Computed properties of HfNbPt2Si4 (Pm)

This crystal was modelled from HfTiPt2Si4 (Pm; itself made from TiSi by substitution) by replacing Ti by Nb.

Method
We optimised the atoms and lattice with plane-wave r2SCAN, keeping the symmetry. For comparison we relaxed it with the machine-learned potential PET-OMat-S.

Computing times, on virtual CPUs of a shared Intel Xeon (Granite Rapids) server
Method | k-points | One run
r2SCAN | 8×12×5 | 2.3 min on 4 CPUs
r2SCAN+D3(BJ)-ATM | 8×12×5 | 4.1 min on 1 CPU
PET-OMat-S | n/a | under 1 s on 1 CPU
One run is the wall time to compute the 8-atom cell from scratch, at fixed geometry with those k-points, plus any analysis of its bands, orbitals and charges, which differs between methods.

The density of states is a broadened average over interpolated bands, and can be 20% or more from the value at the Fermi level itself.

Structure
The crystal is monoclinic (Pm). Its primitive cell in fractional coordinates:
a, b, c = 4.953, 3.355, 7.652 Å; α, β, γ = 90°, 97.66°, 90°
Si 0.1744 0.5 0.5071
Si 0.828 0 0.4811
Si 0.6346 0 0.9446
Si 0.3668 0.5 0.0661
Nb 0.8905 0.5 0.1943
Hf 0.1063 0 0.8057
Pt 0.5985 0.5 0.6965
Pt 0.4008 0 0.3046

Stability
At 0 K, PET-OMat-S finds no imaginary vibration in a supercell of 64 atoms.

Properties
Formation energy (eV/atom): r2SCAN gives −0.477, PET-OMat-S gives −0.501
Volume per atom (Å³): r2SCAN gives 15.75, PET-OMat-S gives 15.90
Bulk modulus (GPa): PET-OMat-S gives 163
Density of states at E_F (states/eV per atom): r2SCAN gives 0.37

It has no band gap in r2SCAN, and the states at the Fermi level are mainly Nb d, Hf d and Si p.